Computed properties of Na4H8InBO8Cl2 (P-4m2)

Na4H8InBO8Cl2 was derived from Na2H4AlO4Cl (P4/nmm) by replacing Al by B, then replacing 50% of the B by In in an ordered pattern.

Method
The geometry is from HSE06 (VASP, 520 eV cutoff) under symmetry constraints. Single-point runs followed with G0W0@r2SCAN (VASP). Values from r2SCAN (VASP) follow a separate relaxation.

Computing times, on virtual CPUs of a shared AMD EPYC server
Method | k-points | One run
HSE06 (VASP) | 2×2×3 | not given
r2SCAN (VASP) | 3×3×5 | not given
SCAN (GPAW) | 3×3×5 | 6.2 min on 2 CPUs
mBEEF (VASP) | 3×3×5 | not given
PBE0 (VASP) | 2×2×3 | not given
G0W0@r2SCAN (VASP) | 2×2×3 | not given
evGW0@r2SCAN (VASP) | 2×2×3 | not given
G0W0+BSE (VASP) | 3×3×5 | not given
One run is the wall time to compute the 24-atom cell from scratch, at fixed geometry with those k-points, plus any analysis of its bands, orbitals and charges, which differs between methods. Semilocal runs correct the energies, forces and stresses of HSE06 (VASP) for a coarse k-mesh, and a single run's time leaves them out. The time of a method with +BSE in its name includes its semilocal bands and screening, but not the run whose gap it borrows.

The G0W0@r2SCAN gap is rough, as its basis and k-mesh aren't fully converged. The HSE06 k-mesh is coarse, which can put its gap about 0.05 eV off.

Properties
Band gap (eV): HSE06 gives 5.47, G0W0@r2SCAN gives 6.91, r2SCAN gives 4.29
Formation energy (eV/atom): HSE06 gives −1.536, r2SCAN gives −1.595
Volume per atom (Å³): HSE06 gives 11.91, r2SCAN gives 11.52
Harmonic-mean electron mass (m_e): r2SCAN gives 0.531

In HSE06 the gap is direct; the valence edge is mainly O p; the conduction edge is mainly In s, O s and O p. The self-consistent evGW0@r2SCAN in the program VASP gives a band gap of 7.26 eV. Excitons were added by the Bethe-Salpeter equation (G0W0+BSE, in VASP), on PBEsol bands moved rigidly to the gap of G0W0@r2SCAN. In tests, such excitons' binding energies lay up to 35% above those of published calculations. The ions are held still. In a polar crystal their screening weakens the real binding, at times severalfold if it is well under 1 eV. The equation's k-mesh and limited bands can put its refractive index 5% off, or 10% near the absorption edge. Too narrow a borrowed gap puts the excitons too low by as much, and an index too high. In G0W0+BSE, the lowest direct exciton's binding energy is 1.27 eV, the lowest bright exciton's energy is 5.86 eV and the mean refractive index at 589 nm is 1.58. The binding energy counts from the smallest direct gap, and that exciton is dark or weak.

Stability
At 0 K, the machine-learned potential SevenNet-l3i5 finds no imaginary vibration in a supercell of 48 atoms.

Structure
data_Na4H8InBO8Cl2
_symmetry_space_group_name_H-M 'P-4m2'
_symmetry_Int_Tables_number 115
_cell_length_a 7.549
_cell_length_b 7.549
_cell_length_c 5.015
_cell_angle_alpha 90
_cell_angle_beta 90
_cell_angle_gamma 90
loop_
_atom_site_label
_atom_site_fract_x
_atom_site_fract_y
_atom_site_fract_z
H1 0.1834 0.5 0.1292
H2 0 0.2591 0.067
O1 0.2845 0.5 0.2485
O2 0 0.1551 0.1803
Na1 0.2358 0.2358 0.5
In1 0.5 0.5 0
B1 0 0 0
Cl1 0.5 0 0.2256